Relaxed structures: NaF

A uniaxial stress strained NaF along [110]. Positive strain is tensile. The atoms and the rest of the lattice relaxed, so that the only stress is the imposed one.

NaF (Fm-3m), -2% uniaxial strain along [110], relaxed in PBE (GPAW):
{"group": "Immm", "cell": {"a": 3.254, "b": 3.342, "c": 4.71}, "sites": [["F", "2c", 0, 0, 0.5], ["Na", "2a", 0, 0, 0]]}

NaF (Fm-3m), -1% uniaxial strain along [110], relaxed in PBE (GPAW):
{"group": "Immm", "cell": {"a": 3.287, "b": 3.331, "c": 4.703}, "sites": [["F", "2c", 0, 0, 0.5], ["Na", "2a", 0, 0, 0]]}

NaF (Fm-3m), +1% uniaxial strain along [110], relaxed in PBE (GPAW):
{"group": "Immm", "cell": {"a": 3.309, "b": 3.353, "c": 4.687}, "sites": [["F", "2c", 0, 0, 0.5], ["Na", "2a", 0, 0, 0]]}

NaF (Fm-3m), +2% uniaxial strain along [110], relaxed in PBE (GPAW):
{"group": "Immm", "cell": {"a": 3.3, "b": 3.386, "c": 4.678}, "sites": [["F", "2c", 0, 0, 0.5], ["Na", "2a", 0, 0, 0]]}

NaF (Fm-3m), +2% uniaxial strain along [110], other dimensions held, relaxed in PBE (GPAW):
{"group": "Immm", "cell": {"a": 3.32, "b": 3.386, "c": 4.695}, "sites": [["F", "2c", 0, 0, 0.5], ["Na", "2a", 0, 0, 0]]}
